Relaxed structures: AgIn2

The crystal structure of AgIn2 was changed from I4/mmm to I4/mcm or Fmmm. The composition was held, and the atoms and the lattice relaxed within each structure's symmetry.

AgIn2 (I4/mmm), started as I4/mmm, unstable to distortion according to a learned potential, relaxed in PBE (GPAW):
{"group": "I4/mmm", "cell": {"a": 3.286, "c": 12.878}, "sites": [["Ag", "2a", 0, 0, 0], ["In", "4e", 0, 0, 0.346]]}

AgIn2 (I4/mcm), unstable to distortion according to a learned potential, relaxed in PBE (GPAW):
{"group": "I4/mcm", "cell": {"a": 7.431, "c": 5.438}, "sites": [["Ag", "4c", 0, 0, 0], ["In", "8h", 0.1487, 0.3513, 0.5]]}
